Tetragonal Sn2P from first principles

Sn2P was modelled from Sn2N (I41/amd; itself made from Ti2N by substitution) by replacing N by P.

We optimised the atoms and lattice with plane-wave PBEsol in VASP, keeping the symmetry. For comparison we relaxed it with the machine-learned potential MACE-MPA-0.

Computing times, on virtual CPUs of a shared server
Method | k-points | One run
PBEsol (VASP) | 10×10×10 | 7.1 min on 1 CPU
MACE-MPA-0 | n/a | under 1 s on 1 CPU
One run is the wall time to compute the 6-atom cell from scratch, at fixed geometry with those k-points, plus any analysis of its bands, orbitals and charges, which differs between methods.

The density of states is a broadened average over interpolated bands, and can be 20% or more from the value at the Fermi level itself. The formation energy's elemental references include orthorhombic P.

The crystal is tetragonal (I41/amd). Its primitive cell in JSON:
{"lattice_angstrom": [[-2.745, 2.745, 4.5485], [2.745, -2.745, 4.5485], [2.745, 2.745, -4.5485]], "species": ["P", "P", "Sn", "Sn", "Sn", "Sn"], "fractional": [[0.75, 0.25, 0.5], [0.0, 0.0, 0.0], [0.0528, 0.5528, 0.5], [0.3028, 0.3028, 0.0], [0.4472, 0.9472, 0.5], [0.6972, 0.6972, 0.0]]}

Formation energy (eV/atom): PBEsol gives −0.005, MACE-MPA-0 gives 0.055
Volume per atom (Å³): PBEsol gives 22.85, MACE-MPA-0 gives 24.33
Bulk modulus (GPa): MACE-MPA-0 gives 51
Density of states at E_F (states/eV per atom): PBEsol gives 0.37
Shear modulus (GPa): MACE-MPA-0 gives 21
Highest phonon at Γ (cm⁻¹): MACE-MPA-0 gives 231

It has no band gap in PBEsol, and the states at the Fermi level are mainly Sn p, Sn s and P p.

At 0 K, local-orbital PBE+D3(BJ) in the program CP2K finds no imaginary vibration at the zone centre.